Computed properties of La2RhPt3Sn4 (P-4m2)

La2RhPt3Sn4 was derived from La2RhPt3Si4 (P-4m2) by replacing Si by Sn.

The geometry is from r2SCAN (VASP, 500 eV cutoff) under symmetry constraints. Single-point runs followed with BEEF-vdW (VASP). Values from PBEsol (VASP) and the machine-learned potential PET-OMAD-S follow a separate relaxation.

Computing times, on virtual CPUs of a shared Intel Xeon server
Method | k-points | One run
r2SCAN (VASP) | 7×7×3 | not given
r2SCAN (GPAW) | 7×7×3 | 11 min on 8 CPUs
PBEsol (VASP) | 7×7×3 | not given
BEEF-vdW (VASP) | 7×7×3 | not given
r2SCAN+rVV10 (VASP) | 7×7×3 | not given
PET-OMAD-S | n/a | under 1 s on 1 CPU
One run is the wall time to compute the 10-atom cell from scratch, at fixed geometry with those k-points, plus any analysis of its bands, orbitals and charges, which differs between methods.

BEEF-vdW is a GGA with nonlocal correlation for dispersion forces, fitted with surface chemistry in mind. The density of states is a broadened average over interpolated bands, and can be 20% or more from the value at the Fermi level itself.

Tetragonal, P-4m2 (No. 115), with a = 4.572 Å, c = 10.774 Å
Sn 1c (1/2, 1/2, 1/2), 1d (0, 0, 1/2), 2g (1/2, 0, 0.1251)
Rh 1a (0, 0, 0)
La 2g (0, 1/2, 0.2452)
Pt 1b (1/2, 1/2, 0), 2g (1/2, 0, 0.3687)

At 0 K, PET-OMAD-S finds a vibration that is very soft or unstable.

Property | Method and value
Formation energy (eV/atom) | r2SCAN gives −0.947, PBEsol gives −0.876, PET-OMAD-S gives −0.854
Volume per atom (Å³) | r2SCAN gives 22.52, PBEsol gives 22.00, PET-OMAD-S gives 21.95
Density of states at E_F (states/eV per atom) | r2SCAN gives 0.57, PBEsol gives 0.65, BEEF-vdW gives 0.66

It has no band gap in r2SCAN. With 10×10×4 k-points in place of 7×7×3, r2SCAN gives a density of states at E_F of 0.62 states/eV per atom.